Ba2CoGaO5 (Ima2)

The starting structure is that of Sr2MnGaO5 (Ima2), with Mn replaced by Co, and Sr replaced by Ba.

VASP relaxed the atoms and the lattice in PBE+U, with PBE PAW potentials (O, Co, Ga_d, Ba_sv_GW), a 520 eV cutoff, Gaussian smearing of 0.05 eV, U = 3.32 eV on Co d and 4×4×4 k-points along the computed cell's own vectors. r2SCAN was run once at that geometry, with no U, from the same starting spins. The spins are collinear and spin–orbit coupling is left out, so no moment has an orbital part. An atom's moment is the part within a sphere round it, so the atoms' moments needn't add up to the cell's. In a test, such moments on V to Ni lay typically 0.2 to 0.4 μB from measured ordered moments. In a test, a search of spin orders like the one below ended with antiparallel spins for three in four known antiferromagnets, and with parallel ones for seven in eight ferromagnets.

Computing times, on virtual CPUs of a shared server
Method | k-points | Work | Runs | Total CPU time
PBE+U (VASP) | 4×4×4 | 1 cell of 18 atoms, relaxed | 10 | 7.8 h
r2SCAN (VASP) | 4×4×4 | 1 cell of 18 atoms, fixed geometry | 1 | 49 min
A total includes any relaxation, mostly from another method's geometry, and further runs for band edges, spin states, other properties or references, whose cells and meshes can differ.

A machine-learned potential finds that the relaxed structure, once disturbed, distorts and gains about 45 meV per atom or more. In a metal, r2SCAN tends to overstate moments. The PBE+U formation energy is against the pure elements, each relaxed by the same method but with no U on Co. It includes the fitted corrections of Wang et al. (2021) that the Materials Project uses: −0.687 eV for each O and −1.638 eV for each Co. In a test on known compounds, such values lay typically 0.05 eV per atom from measured enthalpies, and over 0.18 in one case of ten. It doesn't show whether the crystal is stable against other compounds.

The crystal is orthorhombic, Ima2 (No. 46), with a = 17.510 Å, b = 5.676 Å, c = 5.535 Å. These and the sites are of the conventional cell, and the computed one has 18 atoms.

Element | Site | Position | Spin moment in PBE+U (μB) | Spin moment in r2SCAN (μB)
O | 8c | 0.1506, 0.5408, 0.4807 | 0.04 | 0.05
O | 8c | 0.0024, 0.2485, 0.2489 | 0.16 | 0.27
O | 4b | 1/4, 0.1366, 0.3660 | 0.01 | 0.01
Co | 4a | 0, 0, 0.9964 | 2.65 | 2.70
Ga | 4b | 1/4, 0.0701, 0.0297 | 0.01 | 0.01
Ba | 8c | 0.6149, 0.0083, 0.4978 | 0.00 | 0.00

Property | Method and value
Net spin moment of the 18-atom cell | PBE+U gives 6.40 μB, r2SCAN gives 6.88 μB
Formation energy | PBE+U gives −2.352 eV/atom
Volume | PBE+U gives 15.28 Å³ per atom

In PBE+U the state given has parallel spins, and no gap or one of under 0.1 eV. Its spins started with sizes of 4 μB on Co. The crystal was first relaxed from a start with parallel spins, and one other pattern of signs was then tried at that geometry. The first state is the one given. The other had antiparallel spins that cancel, and lay 64 meV per atom of Co above it. An order that wasn't tried may lie lower. The relaxation kept the symmetry of the atoms and their starting spins. Any distortions of under 0.02 Å were then averaged out.